Relaxed structures: In2B4N3P3

Hydrostatic pressure was applied to In2B4N3P3. The atoms and the lattice relaxed at each pressure.

In2B4N3P3 (Amm2), at 2 GPa, relaxed in PBE+D3(BJ) (VASP):
{"group": "Amm2", "cell": {"a": 6.369, "b": 3.171, "c": 17.073}, "sites": [["B", "2a", 0, 0, 0.0559], ["B", "2a", 0, 0, 0.7153], ["B", "2b", 0.5, 0, 0.6117], ["B", "2b", 0.5, 0, 0.9401], ["In", "2a", 0, 0, 0.4059], ["In", "2b", 0.5, 0, 0.2713], ["N", "2a", 0, 0, 0.9749], ["N", "2b", 0.5, 0, 0.401], ["N", "2b", 0.5, 0, 0.6943], ["P", "2a", 0, 0, 0.2682], ["P", "2a", 0, 0, 0.6115], ["P", "2b", 0.5, 0, 0.0501]]}

In2B4N3P3 (Amm2), at 4 GPa, relaxed in PBE+D3(BJ) (VASP):
{"group": "Amm2", "cell": {"a": 6.11, "b": 3.165, "c": 17.052}, "sites": [["B", "2a", 0, 0, 0.051], ["B", "2a", 0, 0, 0.7102], ["B", "2b", 0.5, 0, 0.6166], ["B", "2b", 0.5, 0, 0.9452], ["In", "2a", 0, 0, 0.4011], ["In", "2b", 0.5, 0, 0.2759], ["N", "2a", 0, 0, 0.9699], ["N", "2b", 0.5, 0, 0.4059], ["N", "2b", 0.5, 0, 0.6991], ["P", "2a", 0, 0, 0.2635], ["P", "2a", 0, 0, 0.6066], ["P", "2b", 0.5, 0, 0.0551]]}

In2B4N3P3 (Amm2), at 6 GPa, relaxed in PBE+D3(BJ) (VASP):
{"group": "Amm2", "cell": {"a": 5.911, "b": 3.157, "c": 17.037}, "sites": [["B", "2a", 0, 0, 0.2932], ["B", "2a", 0, 0, 0.9523], ["B", "2b", 0.5, 0, 0.0514], ["B", "2b", 0.5, 0, 0.3801], ["In", "2a", 0, 0, 0.6022], ["In", "2b", 0.5, 0, 0.7209], ["N", "2a", 0, 0, 0.0335], ["N", "2b", 0.5, 0, 0.2977], ["N", "2b", 0.5, 0, 0.5907], ["P", "2a", 0, 0, 0.3966], ["P", "2a", 0, 0, 0.7397], ["P", "2b", 0.5, 0, 0.9415]]}

In2B4N3P3 (Amm2), at 8 GPa, relaxed in PBE+D3(BJ) (VASP):
{"group": "Amm2", "cell": {"a": 5.731, "b": 3.151, "c": 17.032}, "sites": [["B", "2a", 0, 0, 0.2962], ["B", "2a", 0, 0, 0.9553], ["B", "2b", 0.5, 0, 0.0486], ["B", "2b", 0.5, 0, 0.3771], ["In", "2a", 0, 0, 0.6052], ["In", "2b", 0.5, 0, 0.718], ["N", "2a", 0, 0, 0.0364], ["N", "2b", 0.5, 0, 0.2949], ["N", "2b", 0.5, 0, 0.5876], ["P", "2a", 0, 0, 0.3996], ["P", "2a", 0, 0, 0.7427], ["P", "2b", 0.5, 0, 0.9385]]}
